Relaxed structures: PbGeCO

In PbGeCO, every Pb atom was replaced by Sr, Sn or Ba. Each began in the structure of PbGeCO, and the atoms and the lattice relaxed within its symmetry.

PbGeCO (P3m1), unstable to distortion according to a learned potential, relaxed in PBE+D3(BJ) (Quantum ESPRESSO):
{"group": "P3m1", "cell": {"a": 3.319, "c": 6.736}, "sites": [["C", "1a", 0, 0, 0.9472], ["Ge", "1c", "2/3", "1/3", 0.0048], ["O", "1c", "2/3", "1/3", 0.2954], ["Pb", "1a", 0, 0, 0.5026]]}

PbGeCO (P3m1), unstable to distortion according to a learned potential, relaxed in LDA (VASP):
{"group": "P3m1", "cell": {"a": 3.281, "c": 6.628}, "sites": [["C", "1a", 0, 0, 0.9464], ["Ge", "1c", "2/3", "1/3", 0.0043], ["O", "1c", "2/3", "1/3", 0.295], ["Pb", "1a", 0, 0, 0.5042]]}

SrGeCO (P3m1), unstable to distortion according to a learned potential, relaxed in PBE+D3(BJ) (Quantum ESPRESSO):
{"group": "P3m1", "cell": {"a": 3.48, "c": 6.156}, "sites": [["C", "1a", 0, 0, 0.9336], ["Ge", "1c", "2/3", "1/3", 0.0051], ["O", "1c", "2/3", "1/3", 0.3196], ["Sr", "1a", 0, 0, 0.4917]]}

SrGeCO (P3m1), unstable to distortion according to a learned potential, relaxed in LDA (VASP):
{"group": "P3m1", "cell": {"a": 3.44, "c": 6.092}, "sites": [["C", "1a", 0, 0, 0.936], ["Ge", "1c", "2/3", "1/3", 0.0047], ["O", "1c", "2/3", "1/3", 0.3179], ["Sr", "1a", 0, 0, 0.4914]]}

SnGeCO (P3m1), unstable to distortion according to a learned potential, relaxed in LDA (VASP):
{"group": "P3m1", "cell": {"a": 3.19, "c": 6.24}, "sites": [["C", "1a", 0, 0, 0.9153], ["Ge", "1c", "2/3", "1/3", 0.0008], ["O", "1c", "2/3", "1/3", 0.3005], ["Sn", "1a", 0, 0, 0.5334]]}

BaGeCO (P3m1), unstable to distortion according to a learned potential, relaxed in LDA (VASP):
{"group": "P3m1", "cell": {"a": 3.462, "c": 6.473}, "sites": [["Ba", "1a", 0, 0, 0.4963], ["C", "1a", 0, 0, 0.9441], ["Ge", "1c", "2/3", "1/3", 0.0063], ["O", "1c", "2/3", "1/3", 0.3033]]}

BaGeCO (P3m1), held on the lattice of PbGeCO, relaxed in PBE+D3(BJ) (Quantum ESPRESSO):
{"group": "P3m1", "cell": {"a": 3.319, "c": 6.734}, "sites": [["Ba", "1a", 0, 0, 0.509], ["C", "1a", 0, 0, 0.9371], ["Ge", "1c", "2/3", "1/3", 0.0063], ["O", "1c", "2/3", "1/3", 0.2976]]}

BaGeCO (P3m1), held on the lattice of PbGeCO, relaxed in LDA (VASP):
{"group": "P3m1", "cell": {"a": 3.281, "c": 6.627}, "sites": [["Ba", "1a", 0, 0, 0.5067], ["C", "1a", 0, 0, 0.9387], ["Ge", "1c", "2/3", "1/3", 0.0062], ["O", "1c", "2/3", "1/3", 0.2983]]}
